Relaxed structures: Sn2SSe3

Biaxial strain was applied to Sn2SSe3 in the (0001) plane. Positive strain is tensile. The atoms and the rest of the lattice relaxed, so that the only stress is the imposed one.

Sn2SSe3 (P3m1), -0.75% biaxial strain in the (0001) plane, relaxed in PBE+D3(BJ) (VASP):
{"group": "P3m1", "cell": {"a": 3.769, "c": 12.001}, "sites": [["S", "1a", 0, 0, 0.1285], ["Se", "1a", 0, 0, 0.6318], ["Se", "1b", "1/3", "2/3", 0.3624], ["Se", "1b", "1/3", "2/3", 0.8732], ["Sn", "1c", "2/3", "1/3", 0.0073], ["Sn", "1c", "2/3", "1/3", 0.4968]]}

Sn2SSe3 (P3m1), -1.5% biaxial strain in the (0001) plane, relaxed in PBE+D3(BJ) (VASP):
{"group": "P3m1", "cell": {"a": 3.741, "c": 12.087}, "sites": [["S", "1a", 0, 0, 0.1283], ["Se", "1a", 0, 0, 0.6317], ["Se", "1b", "1/3", "2/3", 0.3627], ["Se", "1b", "1/3", "2/3", 0.8732], ["Sn", "1c", "2/3", "1/3", 0.0071], ["Sn", "1c", "2/3", "1/3", 0.497]]}

Sn2SSe3 (P3m1), -2.25% biaxial strain in the (0001) plane, relaxed in PBE+D3(BJ) (VASP):
{"group": "P3m1", "cell": {"a": 3.712, "c": 12.169}, "sites": [["S", "1a", 0, 0, 0.1282], ["Se", "1a", 0, 0, 0.6316], ["Se", "1b", "1/3", "2/3", 0.3629], ["Se", "1b", "1/3", "2/3", 0.8732], ["Sn", "1c", "2/3", "1/3", 0.007], ["Sn", "1c", "2/3", "1/3", 0.497]]}

Sn2SSe3 (P3m1), -2.25% biaxial strain in the (0001) plane, other dimensions held, relaxed in PBE+D3(BJ) (VASP):
{"group": "P3m1", "cell": {"a": 3.712, "c": 11.912}, "sites": [["S", "1a", 0, 0, 0.1307], ["Se", "1a", 0, 0, 0.634], ["Se", "1b", "1/3", "2/3", 0.3602], ["Se", "1b", "1/3", "2/3", 0.871], ["Sn", "1c", "2/3", "1/3", 0.0073], ["Sn", "1c", "2/3", "1/3", 0.4968]]}
